Relaxed structures: Hf2Zr2S7Se

A uniaxial stress strained Hf2Zr2S7Se along [0001]. Positive strain is tensile. The atoms and the rest of the lattice relaxed, so that the only stress is the imposed one.

Hf2Zr2S7Se (P3m1), relaxed in rev-vdW-DF2 (VASP):
{"group": "P3m1", "cell": {"a": 3.648, "c": 23.44}, "sites": [["Hf", "1a", 0, 0, 0.5007], ["Hf", "1a", 0, 0, 0.7482], ["S", "1b", "1/3", "2/3", 0.3154], ["S", "1b", "1/3", "2/3", 0.562], ["S", "1b", "1/3", "2/3", 0.8096], ["S", "1c", "2/3", "1/3", 0.1905], ["S", "1c", "2/3", "1/3", 0.4394], ["S", "1c", "2/3", "1/3", 0.6869], ["S", "1c", "2/3", "1/3", 0.9335], ["Se", "1b", "1/3", "2/3", 0.066], ["Zr", "1a", 0, 0, 0.253], ["Zr", "1a", 0, 0, 0.9947]]}

Hf2Zr2S7Se (P3m1), -1% uniaxial strain along [0001], relaxed in HSE06+D3 (VASP):
{"group": "P3m1", "cell": {"a": 3.653, "c": 23.996}, "sites": [["Hf", "1a", 0, 0, 0.5007], ["Hf", "1a", 0, 0, 0.7484], ["S", "1b", "1/3", "2/3", 0.3127], ["S", "1b", "1/3", "2/3", 0.5596], ["S", "1b", "1/3", "2/3", 0.8074], ["S", "1c", "2/3", "1/3", 0.1927], ["S", "1c", "2/3", "1/3", 0.4417], ["S", "1c", "2/3", "1/3", 0.6894], ["S", "1c", "2/3", "1/3", 0.9362], ["Se", "1b", "1/3", "2/3", 0.0634], ["Zr", "1a", 0, 0, 0.2527], ["Zr", "1a", 0, 0, 0.9951]]}

Hf2Zr2S7Se (P3m1), -1% uniaxial strain along [0001], relaxed in rev-vdW-DF2 (VASP):
{"group": "P3m1", "cell": {"a": 3.65, "c": 23.206}, "sites": [["Hf", "1a", 0, 0, 0.5007], ["Hf", "1a", 0, 0, 0.7482], ["S", "1b", "1/3", "2/3", 0.316], ["S", "1b", "1/3", "2/3", 0.5626], ["S", "1b", "1/3", "2/3", 0.81], ["S", "1c", "2/3", "1/3", 0.19], ["S", "1c", "2/3", "1/3", 0.4389], ["S", "1c", "2/3", "1/3", 0.6864], ["S", "1c", "2/3", "1/3", 0.9329], ["Se", "1b", "1/3", "2/3", 0.0665], ["Zr", "1a", 0, 0, 0.2531], ["Zr", "1a", 0, 0, 0.9947]]}

Hf2Zr2S7Se (P3m1), -1% uniaxial strain along [0001], relaxed in r2SCAN+D3(BJ) (VASP):
{"group": "P3m1", "cell": {"a": 3.66, "c": 23.343}, "sites": [["Hf", "1a", 0, 0, 0.5008], ["Hf", "1a", 0, 0, 0.7482], ["S", "1b", "1/3", "2/3", 0.3149], ["S", "1b", "1/3", "2/3", 0.5613], ["S", "1b", "1/3", "2/3", 0.8087], ["S", "1c", "2/3", "1/3", 0.1912], ["S", "1c", "2/3", "1/3", 0.4402], ["S", "1c", "2/3", "1/3", 0.6877], ["S", "1c", "2/3", "1/3", 0.934], ["Se", "1b", "1/3", "2/3", 0.0651], ["Zr", "1a", 0, 0, 0.2531], ["Zr", "1a", 0, 0, 0.9948]]}

Hf2Zr2S7Se (P3m1), +1% uniaxial strain along [0001], relaxed in HSE06+D3 (VASP):
{"group": "P3m1", "cell": {"a": 3.651, "c": 24.48}, "sites": [["Hf", "1a", 0, 0, 0.5007], ["Hf", "1a", 0, 0, 0.7485], ["S", "1b", "1/3", "2/3", 0.3115], ["S", "1b", "1/3", "2/3", 0.5586], ["S", "1b", "1/3", "2/3", 0.8064], ["S", "1c", "2/3", "1/3", 0.1936], ["S", "1c", "2/3", "1/3", 0.4427], ["S", "1c", "2/3", "1/3", 0.6906], ["S", "1c", "2/3", "1/3", 0.9373], ["Se", "1b", "1/3", "2/3", 0.0623], ["Zr", "1a", 0, 0, 0.2526], ["Zr", "1a", 0, 0, 0.9952]]}

Hf2Zr2S7Se (P3m1), +1% uniaxial strain along [0001], relaxed in rev-vdW-DF2 (VASP):
{"group": "P3m1", "cell": {"a": 3.646, "c": 23.674}, "sites": [["Hf", "1a", 0, 0, 0.5006], ["Hf", "1a", 0, 0, 0.7483], ["S", "1b", "1/3", "2/3", 0.3148], ["S", "1b", "1/3", "2/3", 0.5615], ["S", "1b", "1/3", "2/3", 0.8092], ["S", "1c", "2/3", "1/3", 0.1909], ["S", "1c", "2/3", "1/3", 0.4398], ["S", "1c", "2/3", "1/3", 0.6875], ["S", "1c", "2/3", "1/3", 0.9341], ["Se", "1b", "1/3", "2/3", 0.0655], ["Zr", "1a", 0, 0, 0.2529], ["Zr", "1a", 0, 0, 0.9948]]}

Hf2Zr2S7Se (P3m1), +1% uniaxial strain along [0001], relaxed in r2SCAN+D3(BJ) (VASP):
{"group": "P3m1", "cell": {"a": 3.657, "c": 23.814}, "sites": [["Hf", "1a", 0, 0, 0.5007], ["Hf", "1a", 0, 0, 0.7484], ["S", "1b", "1/3", "2/3", 0.3137], ["S", "1b", "1/3", "2/3", 0.5602], ["S", "1b", "1/3", "2/3", 0.8079], ["S", "1c", "2/3", "1/3", 0.192], ["S", "1c", "2/3", "1/3", 0.4411], ["S", "1c", "2/3", "1/3", 0.6889], ["S", "1c", "2/3", "1/3", 0.9352], ["Se", "1b", "1/3", "2/3", 0.0641], ["Zr", "1a", 0, 0, 0.2529], ["Zr", "1a", 0, 0, 0.9949]]}

Hf2Zr2S7Se (P3m1), +2% uniaxial strain along [0001], relaxed in HSE06+D3 (VASP):
{"group": "P3m1", "cell": {"a": 3.651, "c": 24.723}, "sites": [["Hf", "1a", 0, 0, 0.5006], ["Hf", "1a", 0, 0, 0.7484], ["S", "1b", "1/3", "2/3", 0.3113], ["S", "1b", "1/3", "2/3", 0.558], ["S", "1b", "1/3", "2/3", 0.8058], ["S", "1c", "2/3", "1/3", 0.1944], ["S", "1c", "2/3", "1/3", 0.4432], ["S", "1c", "2/3", "1/3", 0.6909], ["S", "1c", "2/3", "1/3", 0.9378], ["Se", "1b", "1/3", "2/3", 0.0616], ["Zr", "1a", 0, 0, 0.2528], ["Zr", "1a", 0, 0, 0.9952]]}

Hf2Zr2S7Se (P3m1), +2% uniaxial strain along [0001], relaxed in rev-vdW-DF2 (VASP):
{"group": "P3m1", "cell": {"a": 3.644, "c": 23.909}, "sites": [["Hf", "1a", 0, 0, 0.5006], ["Hf", "1a", 0, 0, 0.7484], ["S", "1b", "1/3", "2/3", 0.3142], ["S", "1b", "1/3", "2/3", 0.5609], ["S", "1b", "1/3", "2/3", 0.8087], ["S", "1c", "2/3", "1/3", 0.1914], ["S", "1c", "2/3", "1/3", 0.4403], ["S", "1c", "2/3", "1/3", 0.6881], ["S", "1c", "2/3", "1/3", 0.9347], ["Se", "1b", "1/3", "2/3", 0.065], ["Zr", "1a", 0, 0, 0.2528], ["Zr", "1a", 0, 0, 0.9949]]}

Hf2Zr2S7Se (P3m1), +2% uniaxial strain along [0001], relaxed in r2SCAN+D3(BJ) (VASP):
{"group": "P3m1", "cell": {"a": 3.656, "c": 24.05}, "sites": [["Hf", "1a", 0, 0, 0.5006], ["Hf", "1a", 0, 0, 0.7484], ["S", "1b", "1/3", "2/3", 0.3132], ["S", "1b", "1/3", "2/3", 0.5596], ["S", "1b", "1/3", "2/3", 0.8075], ["S", "1c", "2/3", "1/3", 0.1925], ["S", "1c", "2/3", "1/3", 0.4416], ["S", "1c", "2/3", "1/3", 0.6894], ["S", "1c", "2/3", "1/3", 0.9357], ["Se", "1b", "1/3", "2/3", 0.0636], ["Zr", "1a", 0, 0, 0.2529], ["Zr", "1a", 0, 0, 0.995]]}

Hf2Zr2S7Se (P3m1), +2% uniaxial strain along [0001], other dimensions held, relaxed in HSE06+D3 (VASP):
{"group": "P3m1", "cell": {"a": 3.652, "c": 24.723}, "sites": [["Hf", "1a", 0, 0, 0.5006], ["Hf", "1a", 0, 0, 0.7484], ["S", "1b", "1/3", "2/3", 0.3111], ["S", "1b", "1/3", "2/3", 0.558], ["S", "1b", "1/3", "2/3", 0.8058], ["S", "1c", "2/3", "1/3", 0.1943], ["S", "1c", "2/3", "1/3", 0.4432], ["S", "1c", "2/3", "1/3", 0.6911], ["S", "1c", "2/3", "1/3", 0.9379], ["Se", "1b", "1/3", "2/3", 0.0617], ["Zr", "1a", 0, 0, 0.2527], ["Zr", "1a", 0, 0, 0.9953]]}

Hf2Zr2S7Se (P3m1), +2% uniaxial strain along [0001], other dimensions held, relaxed in rev-vdW-DF2 (VASP):
{"group": "P3m1", "cell": {"a": 3.648, "c": 23.909}, "sites": [["Hf", "1a", 0, 0, 0.5006], ["Hf", "1a", 0, 0, 0.7484], ["S", "1b", "1/3", "2/3", 0.3142], ["S", "1b", "1/3", "2/3", 0.5608], ["S", "1b", "1/3", "2/3", 0.8087], ["S", "1c", "2/3", "1/3", 0.1914], ["S", "1c", "2/3", "1/3", 0.4403], ["S", "1c", "2/3", "1/3", 0.6881], ["S", "1c", "2/3", "1/3", 0.9348], ["Se", "1b", "1/3", "2/3", 0.0649], ["Zr", "1a", 0, 0, 0.2528], ["Zr", "1a", 0, 0, 0.9949]]}

Hf2Zr2S7Se (P3m1), +2% uniaxial strain along [0001], other dimensions held, relaxed in r2SCAN+D3(BJ) (VASP):
{"group": "P3m1", "cell": {"a": 3.659, "c": 24.05}, "sites": [["Hf", "1a", 0, 0, 0.5006], ["Hf", "1a", 0, 0, 0.7484], ["S", "1b", "1/3", "2/3", 0.3131], ["S", "1b", "1/3", "2/3", 0.5596], ["S", "1b", "1/3", "2/3", 0.8074], ["S", "1c", "2/3", "1/3", 0.1926], ["S", "1c", "2/3", "1/3", 0.4416], ["S", "1c", "2/3", "1/3", 0.6895], ["S", "1c", "2/3", "1/3", 0.9358], ["Se", "1b", "1/3", "2/3", 0.0636], ["Zr", "1a", 0, 0, 0.2529], ["Zr", "1a", 0, 0, 0.995]]}
